Relaxed structures: Y2ScInN4

Biaxial strain was applied to Y2ScInN4 in the (100) plane. Positive strain is tensile. Indices refer to the conventional cell of the ordered crystal (C2/m). On the hexagonal axes of the simpler crystal in which Sc and In aren't told apart, (100) is of the type {0001}. The atoms and the rest of the lattice relaxed, so that the only stress is the imposed one.

Y2ScInN4 (C2/m), relaxed in PBE (VASP):
{"group": "C2/m", "cell": {"a": 11.044, "b": 3.382, "c": 5.871, "beta": 99.77}, "sites": [["In", "2a", 0, 0, 0], ["N", "4i", 0.1207, 0, 0.3862], ["N", "4i", 0.1235, 0.5, 0.866], ["Sc", "2d", 0, 0.5, 0.5], ["Y", "4i", 0.2491, 0.5, 0.2502]]}

Y2ScInN4 (C2/m), relaxed in LDA (CP2K):
{"group": "C2/m", "cell": {"a": 10.823, "b": 3.323, "c": 5.762, "beta": 99.8}, "sites": [["In", "2a", 0, 0, 0], ["N", "4i", 0.1204, 0, 0.3868], ["N", "4i", 0.1234, 0.5, 0.8653], ["Sc", "2d", 0, 0.5, 0.5], ["Y", "4i", 0.2488, 0.5, 0.2499]]}

Y2ScInN4 (C2/m), -1% biaxial strain in the (100) plane, relaxed in PBE (VASP):
{"group": "C2/m", "cell": {"a": 11.097, "b": 3.348, "c": 5.813, "beta": 99.66}, "sites": [["In", "2a", 0, 0, 0], ["N", "4i", 0.1205, 0, 0.3858], ["N", "4i", 0.1234, 0.5, 0.8661], ["Sc", "2d", 0, 0.5, 0.5], ["Y", "4i", 0.2491, 0.5, 0.2502]]}

Y2ScInN4 (C2/m), -1% biaxial strain in the (100) plane, relaxed in LDA (CP2K):
{"group": "C2/m", "cell": {"a": 10.882, "b": 3.289, "c": 5.705, "beta": 99.68}, "sites": [["In", "2a", 0, 0, 0], ["N", "4i", 0.1201, 0, 0.3865], ["N", "4i", 0.1234, 0.5, 0.8653], ["Sc", "2d", 0, 0.5, 0.5], ["Y", "4i", 0.2488, 0.5, 0.2499]]}

Y2ScInN4 (C2/m), +1% biaxial strain in the (100) plane, relaxed in PBE (VASP):
{"group": "C2/m", "cell": {"a": 10.992, "b": 3.416, "c": 5.93, "beta": 99.88}, "sites": [["In", "2a", 0, 0, 0], ["N", "4i", 0.121, 0, 0.3865], ["N", "4i", 0.1235, 0.5, 0.866], ["Sc", "2d", 0, 0.5, 0.5], ["Y", "4i", 0.249, 0.5, 0.2502]]}

Y2ScInN4 (C2/m), +1% biaxial strain in the (100) plane, relaxed in LDA (CP2K):
{"group": "C2/m", "cell": {"a": 10.765, "b": 3.356, "c": 5.82, "beta": 99.92}, "sites": [["In", "2a", 0, 0, 0], ["N", "4i", 0.1206, 0, 0.3871], ["N", "4i", 0.1235, 0.5, 0.8653], ["Sc", "2d", 0, 0.5, 0.5], ["Y", "4i", 0.2487, 0.5, 0.2499]]}

Y2ScInN4 (C2/m), +2% biaxial strain in the (100) plane, relaxed in PBE (VASP):
{"group": "C2/m", "cell": {"a": 10.94, "b": 3.45, "c": 5.989, "beta": 99.99}, "sites": [["In", "2a", 0, 0, 0], ["N", "4i", 0.1212, 0, 0.3869], ["N", "4i", 0.1236, 0.5, 0.8659], ["Sc", "2d", 0, 0.5, 0.5], ["Y", "4i", 0.249, 0.5, 0.2502]]}

Y2ScInN4 (C2/m), +2% biaxial strain in the (100) plane, relaxed in LDA (CP2K):
{"group": "C2/m", "cell": {"a": 10.708, "b": 3.389, "c": 5.878, "beta": 100.04}, "sites": [["In", "2a", 0, 0, 0], ["N", "4i", 0.1209, 0, 0.3873], ["N", "4i", 0.1235, 0.5, 0.8653], ["Sc", "2d", 0, 0.5, 0.5], ["Y", "4i", 0.2487, 0.5, 0.2498]]}

Y2ScInN4 (C2/m), +2% biaxial strain in the (100) plane, other dimensions held, relaxed in PBE (VASP):
{"group": "C2/m", "cell": {"a": 11.05, "b": 3.45, "c": 5.989, "beta": 99.96}, "sites": [["In", "2a", 0, 0, 0], ["N", "4i", 0.1212, 0, 0.3868], ["N", "4i", 0.1238, 0.5, 0.8659], ["Sc", "2d", 0, 0.5, 0.5], ["Y", "4i", 0.2492, 0.5, 0.2504]]}

Y2ScInN4 (C2/m), +2% biaxial strain in the (100) plane, other dimensions held, relaxed in LDA (CP2K):
{"group": "C2/m", "cell": {"a": 10.83, "b": 3.389, "c": 5.878, "beta": 99.99}, "sites": [["In", "2a", 0, 0, 0], ["N", "4i", 0.1209, 0, 0.3872], ["N", "4i", 0.1237, 0.5, 0.8653], ["Sc", "2d", 0, 0.5, 0.5], ["Y", "4i", 0.249, 0.5, 0.25]]}
